Relaxed structures: MgGeO3

The crystal structure of MgGeO3 was changed from P4mm to R-3 or Pnma. The composition was held, and the atoms and the lattice relaxed within each structure's symmetry.

MgGeO3 (R-3), relaxed in r2SCAN+D3(BJ) (VASP):
{"group": "R-3", "cell": {"a": 4.931, "c": 13.672}, "sites": [["Ge", "6c", 0, 0, 0.1534], ["Mg", "6c", 0, 0, 0.358], ["O", "18f", 0.0181, 0.6428, 0.4222]]}

MgGeO3 (Pnma), relaxed in r2SCAN+D3(BJ) (VASP):
{"group": "Pnma", "cell": {"a": 5.118, "b": 7.207, "c": 4.926}, "sites": [["Ge", "4b", 0, 0, 0.5], ["Mg", "4c", 0.0609, 0.75, 0.9837], ["O", "4c", 0.0532, 0.25, 0.6231], ["O", "8d", 0.1938, 0.0642, 0.1878]]}

MgGeO3 (Pnma), relaxed in rev-vdW-DF2 (VASP):
{"group": "Pnma", "cell": {"a": 5.163, "b": 7.29, "c": 4.98}, "sites": [["Ge", "4b", 0, 0, 0.5], ["Mg", "4c", 0.0598, 0.75, 0.9844], ["O", "4c", 0.0556, 0.25, 0.624], ["O", "8d", 0.1935, 0.0649, 0.1872]]}
